Crystal record: W2ZrTiN4 (Pmm2)

This crystal was modelled from Cr2ZrTiN4 (Pmm2; itself made from ZrN by substitution) by replacing Cr by W.

How was it computed?
PBEsol: plane-wave DFT (VASP), gave the structure
PET-OMat-S: machine-learned potential, relaxed for itself

Computing times, on virtual CPUs of a shared server
Method | k-points | One run
PBEsol (VASP) | 12×9×6 | 2.4 min on 2 CPUs
r2SCAN (VASP) | 12×9×6 | 4.2 min on 2 CPUs
PET-OMat-S | n/a | under 1 s on 1 CPU
One run is the wall time to compute the 8-atom cell from scratch, at fixed geometry with those k-points, plus any analysis of its bands, orbitals and charges, which differs between methods.

A machine-learned potential finds that this structure, once disturbed, distorts and gains at least 83 meV per atom. The density of states is a broadened average over interpolated bands, and can be 20% or more from the value at the Fermi level itself.

Where are the atoms?
{"space_group": "Pmm2 (No. 25)", "abc_angstrom": [3.03, 4.296, 6.303], "angles": [90, 90, 90], "sites": [["N", "1a", 0, 0, 0.967], ["N", "1a", 0, 0, 0.4892], ["N", "1d", 0.5, 0.5, 0.7674], ["N", "1d", 0.5, 0.5, 0.2741], ["Ti", "1b", 0, 0.5, 0.5248], ["W", "1b", 0, 0.5, 0.0257], ["W", "1c", 0.5, 0, 0.7191], ["Zr", "1c", 0.5, 0, 0.2327]]}

What does the calculation predict?
Property | PBEsol | PET-OMat-S
Formation energy (eV/atom) | −1.005 | −0.845
Volume per atom (Å³) | 10.26 | 10.54
Density of states at E_F (states/eV per atom) | 0.48 | n/a

It has no band gap in PBEsol, and the states at the Fermi level are mainly W d and Ti d.

What is known of its stability?
At 0 K, PET-OMat-S finds it unstable, with imaginary vibration at the zone centre (down to 157i cm⁻¹).